Tetragonal SrTe3 from first principles

This crystal was built from SrS3 (P-421m) by replacing S by Te.

How was it computed?
HSE06: hybrid DFT (VASP), gave the structure
r2SCAN: meta-GGA DFT (VASP), relaxed for itself
MACE-MPA-0: machine-learned potential, relaxed for itself

Computing times, on virtual CPUs of a shared AMD EPYC server
Method | k-points | One run
HSE06 (VASP) | 2×2×4 | not given
r2SCAN (VASP) | 4×4×6 | not given
r2SCAN+D3(BJ) (GPAW) | 4×4×6 | 5.9 min on 2 CPUs
B1WC (VASP) | 2×2×4 | not given
MACE-MPA-0 | n/a | under 1 s on 1 CPU
One run is the wall time to compute the 8-atom cell from scratch, at fixed geometry with those k-points, plus any analysis of its bands, orbitals and charges, which differs between methods. Semilocal runs correct the energies, forces and stresses of HSE06 (VASP) and B1WC (VASP) for a coarse k-mesh, and a single run's time leaves them out.

Spin-orbit coupling is left out of the properties listed below, though the crystal holds Te. The HSE06 k-mesh is coarse, which can put its gap about 0.05 eV off. A review of the runs doubts the bulk modulus, band gap and harmonic-mean hole mass from AM05 (SIESTA), as this method may have relaxed the cell to another structure than the given one.

Where are the atoms?
The crystal is tetragonal (P-421m). Its primitive cell in fractional coordinates:
a, b, c = 7.874, 7.874, 4.278 Å; α, β, γ = 90°, 90°, 90°
Te 0.5 0 0.1344
Te 0 0.5 0.8656
Te 0.2949 0.2051 0.5066
Te 0.2051 0.7051 0.4934
Te 0.7051 0.7949 0.5066
Te 0.7949 0.2949 0.4934
Sr 0 0 0
Sr 0.5 0.5 0

What does the calculation predict?
Band gap (eV): HSE06 gives 1.26, r2SCAN gives 0.88
Formation energy (eV/atom): HSE06 gives −0.900, r2SCAN gives −0.931, MACE-MPA-0 gives −0.806
Volume per atom (Å³): HSE06 gives 33.16, r2SCAN gives 33.70, MACE-MPA-0 gives 34.58
Bulk modulus (GPa): HSE06 gives 30, r2SCAN gives 30, MACE-MPA-0 gives 30
Harmonic-mean electron mass (m_e): r2SCAN gives 0.376
Harmonic-mean hole mass (m_e): r2SCAN gives 0.87

In HSE06 the gap is indirect; the valence edge is mainly Te p. Local-orbital AM05 in the program SIESTA disagrees on the harmonic-mean hole mass, giving 0.21 m_e. PBEsol in the program VASP disagrees on the harmonic-mean electron mass, giving 0.173 m_e.

What is known of its stability?
At 0 K, PBEsol in the program VASP finds no imaginary vibration at the zone centre.